Relaxed structures: LaAu

The amount of Y in strained LaAu was varied, by putting it in place of one La atom in cells of 24, 16 and 8 atoms. In each cell the atoms and the lattice normal to the strained plane relaxed.

Y substituting for La in LaAu (Cmcm), under -0.5% of biaxial strain in the (001) plane, 8.33% Y, relaxed in PBEsol:
{"group": "Imm2", "cell": {"a": 9.499, "b": 11.735, "c": 11.313}, "sites": [["Au", "2a", 0, 0, 0.9678], ["Au", "2b", 0, 0.5, 0.4602], ["Au", "4c", 0.2494, 0, 0.7903], ["Au", "4d", 0, 0.1651, 0.4588], ["Au", "4d", 0, 0.3344, 0.959], ["Au", "8e", 0.2462, 0.1618, 0.2885], ["La", "2b", 0, 0.5, 0.7378], ["La", "4c", 0.2482, 0, 0.5107], ["La", "4d", 0, 0.1671, 0.7388], ["La", "4d", 0, 0.3316, 0.2385], ["La", "8e", 0.2488, 0.1665, 0.0119], ["Y", "2a", 0, 0, 0.2405]]}

Y substituting for La in LaAu (Cmcm), under -0.5% of biaxial strain in the (001) plane, 12.5% Y, relaxed in PBEsol:
16
Lattice="-4.7063 -3.6983 4.7288 5.9855 -0.0006 4.7288 -2.557 7.3937 -0.0018" pbc="T T T"
Au -1.523 1.459 1.213
Au -2.879 5.296 1.215
Y -1.437 -0.498 3.546
La -2.739 3.191 3.545
Au -1.036 5.895 3.534
La 1.966 6.893 3.503
Au 0.271 2.116 3.556
La 3.248 3.187 3.588
La -3.236 -3.176 5.9
Au -0.295 -2.09 5.88
La -4.532 0.486 5.917
La 1.479 0.496 5.922
Au -1.549 1.448 5.876
La 0.166 4.21 5.902
Au 1.614 -1.513 8.275
Au 0.259 2.157 8.274

Y substituting for La in LaAu (Cmcm), under -0.5% of biaxial strain in the (001) plane, 25% Y, relaxed in PBEsol:
8
Lattice="5.9852 0.0004 0 -1.2785 3.6969 4.6726 1.2785 -3.6969 4.6726" pbc="T T T"
La 1.467 0.505 1.158
Au 1.584 -1.484 3.504
Y 4.543 -0.503 3.504
Au 0.249 2.113 3.504
Au 5.699 -2.165 5.833
Au 4.42 1.532 5.849
La 1.467 0.505 5.851
La 4.51 -0.501 8.177

Y substituting for La in LaAu (Cmcm), under -0.5% of biaxial strain in the (001) plane, 25% Y, relaxed in r2SCAN:
8
Lattice="5.9852 0.0004 0 -1.2785 3.6969 4.8005 1.2785 -3.6969 4.8005" pbc="T T T"
La 1.455 0.5 1.196
Au 1.61 -1.481 3.6
Y 4.558 -0.502 3.6
Au 0.261 2.121 3.6
Au 5.682 -2.17 5.994
La 1.455 0.5 6.005
Au 4.403 1.527 6.007
La 4.518 -0.493 8.401
